Computed properties of HfPtGe2 (Pmn21)

The starting structure is that of PtSi (Pnma), with half of the Pt replaced by Hf and Si replaced by Ge in one ordered arrangement.

How was it computed?
VASP relaxed the cell in r2SCAN, with PBE PAW potentials (Ge_d, Hf_pv, Pt), a 500 eV cutoff, Gaussian smearing of 0.1 eV. A copy was also relaxed with PBE (VASP) and the machine-learned potential PET-OMAD-S.

Computing times, on virtual CPUs of a shared server
Method | k-points | One run
r2SCAN (VASP) | 10×6×6 | not given
r2SCAN (GPAW) | 10×6×6 | 3.2 min on 8 CPUs
PBE (VASP) | 10×6×6 | not given
PET-OMAD-S | n/a | under 1 s on 1 CPU
One run is the wall time to compute the 8-atom cell from scratch, at fixed geometry with those k-points, plus any analysis of its bands, orbitals and charges, which differs between methods.

The density of states is a broadened average over interpolated bands, and can be 20% or more from the value at the Fermi level itself. The k-mesh alone can make changes of about 3% in the density of states, so its trend here is hardly resolved.

Where are the atoms?
data_HfPtGe2
_symmetry_space_group_name_H-M 'Pmn21'
_symmetry_Int_Tables_number 31
_cell_length_a 3.804
_cell_length_b 5.801
_cell_length_c 6.463
_cell_angle_alpha 90
_cell_angle_beta 90
_cell_angle_gamma 90
loop_
_atom_site_label
_atom_site_fract_x
_atom_site_fract_y
_atom_site_fract_z
Ge1 0 0.8871 0.4164
Ge2 0 0.4218 0.0785
Hf1 0 0.7816 0.8243
Pt1 0 0.262 0.6808

What is known of its stability?
At 0 K, PET-OMAD-S finds it unstable against strain.

What does the calculation predict?
Property | Method and value
Formation energy (eV/atom) | r2SCAN gives −0.530, PBE gives −0.496, PET-OMAD-S gives −0.538
Volume per atom (Å³) | r2SCAN gives 17.83, PBE gives 18.23, PET-OMAD-S gives 17.53
Density of states at E_F (states/eV per atom) | r2SCAN gives 0.35, PBE gives 0.39

It has no band gap in r2SCAN, and the states at the Fermi level are mainly Hf d and Pt d.